Crystal record: Ga8AsP3Sb4 (C2/m)

Ga8AsP3Sb4 was modelled from Ga2PSb (C2/m; itself made from GaSb by substitution) by replacing 25% of the P by As in an ordered pattern.

r2SCAN: meta-GGA DFT (VASP), gave the structure
PBEsol: plane-wave DFT (VASP), relaxed for itself
MACE-MPA-0: machine-learned potential, relaxed for itself

Computing times, on virtual CPUs of a shared Intel Xeon server
Method | k-points | One run
r2SCAN (VASP) | 6×6×5 | 3.8 min on 16 CPUs
PBEsol (VASP) | 6×6×5 | 3.8 min on 8 CPUs
MACE-MPA-0 | n/a | under 1 s on 1 CPU
One run is the wall time to compute the 16-atom cell from scratch, at fixed geometry with those k-points, plus any analysis of its bands, orbitals and charges, which differs between methods.

The relaxed crystal lies within 0.1 Å of the higher symmetry R-3m. In a test of crystals so near a higher symmetry, about one in twenty had stopped over 1 meV per atom short of its minimum. The formation energy's elemental references include orthorhombic P. The density of states is a broadened average over interpolated bands, and can be 20% or more from the value at the Fermi level itself.

The crystal is monoclinic, C2/m (No. 12), with a = 12.940 Å, b = 7.497 Å, c = 7.981 Å, β = 122.6°. Its sites are As 2b (0, 1/2, 0); P 4e (1/4, 1/4, 0), 2a (0, 0, 0); Ga 4i (0.2344, 0, 0.203), 8j (0.4846, 0.255, 0.209), 4i (0.7398, 0, 0.209); Sb 2c (0, 0, 1/2), 4f (1/4, 1/4, 1/2), 2d (0, 1/2, 1/2).

Property | Method and value
Formation energy (eV/atom) | r2SCAN gives 0.011, PBEsol gives −0.031, MACE-MPA-0 gives −0.018
Volume per atom (Å³) | r2SCAN gives 20.37, PBEsol gives 20.00, MACE-MPA-0 gives 20.60
Bulk modulus (GPa) | MACE-MPA-0 gives 54
Density of states within 0.4 eV of E_F (states/eV per atom) | r2SCAN gives 0.39, PBEsol gives 0.40

It has no band gap in r2SCAN.

At 0 K, MACE-MPA-0 finds it unstable, with imaginary vibration at the zone centre (down to 32i cm⁻¹). Its r2SCAN energy of mixing from Ga2PSb and Ga2AsSb in the C2/m structure is +3 meV/atom.